Computed properties of AgSbBr4 (P2/m)

The starting structure is that of PbI2 (P-3m1), with I replaced by Br and Pb replaced by equal parts of Ag and Sb in one ordered arrangement.

VASP relaxed the cell in PBE+D3(BJ), with PBE PAW potentials (Br, Ag, Sb), a 450 eV cutoff, Gaussian smearing of 0.02 eV. That geometry also served for the hybrid PBE0@PBE (GPAW), SCAN (VASP) and LDA (GPAW).

Computing times, on virtual CPUs of a shared server
Method | k-points | One run
PBE+D3(BJ) (VASP) | 5×7×4 | not given
LDA (GPAW) | 5×7×4 | 3.2 min on 2 CPUs
SCAN (VASP) | 5×7×4 | not given
PBE0@PBE (GPAW) | 3×4×2 | 2.3 min on 2 CPUs
One run is the wall time to compute the 6-atom cell from scratch, at fixed geometry with those k-points, plus any analysis of its bands, orbitals and charges, which differs between methods.

The formation energy's elemental references include the Br2 molecule.

Property | Method and value
Band gap (eV) | PBE+D3(BJ) gives 1.36, PBE0@PBE gives 3.35, SCAN gives 1.55, LDA gives 1.22
Formation energy (eV/atom) | PBE+D3(BJ) gives −0.688
Volume per atom (Å³) | PBE+D3(BJ) gives 30.09
Bulk modulus (GPa) | PBE+D3(BJ) gives 16
Harmonic-mean electron mass (m_e) | PBE+D3(BJ) gives 0.646, SCAN gives 0.638
Long-wavelength refractive index | PBE+D3(BJ) gives 2.37

In PBE+D3(BJ) the gap is nearly direct; the valence edge is mainly Br p and Ag d; the conduction edge is mainly Sb p and Br p.

At 0 K, PBE+D3(BJ) finds no imaginary vibration at the zone centre.

data_AgSbBr4
_symmetry_space_group_name_H-M 'P2/m'
_symmetry_Int_Tables_number 10
_cell_length_a 6.242
_cell_length_b 4.06
_cell_length_c 7.128
_cell_angle_alpha 90
_cell_angle_beta 91.94
_cell_angle_gamma 90
loop_
_atom_site_label
_atom_site_fract_x
_atom_site_fract_y
_atom_site_fract_z
Br1 0.2478 0.5 0.6789
Br2 0.2697 0 0.1608
Ag1 0 0 0.5
Sb1 0 0.5 0

Ag has 6 Br at 2.83 to 2.99 Å; Sb has 6 Br at 2.81 to 2.85 Å.